Trigonal CoNi2Cu3 from first principles

The starting structure is that of NiCu (P-6m2), with 1/3 of the Ni replaced by Co in one ordered arrangement.

Our DFT code relaxed the cell in PBEsol, with our DFT code's soft PAW datasets, plane waves to 420 eV, Gaussian smearing of 0.1 eV. That geometry also served for TM (VASP). A copy was also relaxed with the hybrid HSE06 (our DFT code) and the machine-learned potential SevenNet-l3i5.

Computing times, on virtual CPUs of a shared Intel Xeon server
Method | k-points | One run
PBEsol (our DFT code) | 10×10×10 | 3 min on 1 CPU
TM (VASP) | 10×10×10 | not given
r2SCAN (our DFT code) | 10×10×10 | 2.4 min on 2 CPUs
HSEsol (our DFT code) | 8×8×8 | 2.4 min on 8 CPUs
HSE06 (our DFT code) | 8×8×8 | 3.3 min on 8 CPUs
SevenNet-l3i5 | n/a | under 1 s on 1 CPU
PBEsol+DMFT (w2dynamics) | 14×14×14 | not given
One run is the wall time to compute the 6-atom cell from scratch, at fixed geometry with those k-points, plus any analysis of its bands, orbitals and charges, which differs between methods. DMFT's k-points and times are for primitive cells, which can have fewer atoms, and one run covers its bands and all the iterations of its loop.

HSE06 tends to make a metal's bands too wide and its moments too large, so a GGA is often nearer to measurement. TM is Tao and Mo's meta-GGA, which comes from an expansion of the density matrix. The density of states is a broadened average over interpolated bands, and can be 20% or more from the value at the Fermi level itself. Bulk CoNi2Cu3 was computed with parallel spins. At its relaxed geometry under PBEsol, the lower of two antiparallel starts ends within 15 meV per magnetic atom, so the true order is left open.

The crystal is trigonal (R32). Its primitive cell in extended XYZ format, in Å:
6
Lattice="2.1336 1.2319 4.1279 -2.1336 1.2319 4.1279 0 -2.4637 4.1279" pbc="T T T"
Co 0 0 6.192
Ni 0 0 2.065
Ni 0 0 10.318
Cu -1.423 0.001 4.128
Cu 0.71 -1.233 4.128
Cu 0.713 1.232 4.128

At 0 K, PBEsol finds no imaginary vibration at the zone centre. In PBEsol it is unstable against its elements.

Property | PBEsol | HSE06 | SevenNet-l3i5 | TM
Formation energy (eV/atom) | 0.085 | n/a | 0.056 | n/a
Spin moment per atom (μB) | 0.38 | 0.53 | n/a | 0.41
Volume per atom (Å³) | 10.85 | n/a | 11.38 | n/a
Bulk modulus (GPa) | 196 | n/a | 185 | n/a
Density of states at E_F (states/eV per atom) | 0.99 | 0.36 | n/a | 0.59
Shear modulus (GPa) | 75 | n/a | 59 | n/a

It has no band gap in PBEsol, and the states at the Fermi level are mainly Co d and Ni d. It has none in HSEsol or HSE06 either. The force field EAM disagrees on the bulk modulus, giving 130 GPa. Dynamical mean-field theory (PBEsol+DMFT in w2dynamics; U = 7.3 eV and J = 0.88 eV on Co d; U = 8.5 eV and J = 0.93 eV on Ni d) describes the paramagnet at 600 K. Such results depend on U and J. The paramagnet is a metal whose quasiparticles are damped, so its mass enhancement is rough. It has a mass enhancement of 2.9 and unscreened d moments of up to 1.2 μB.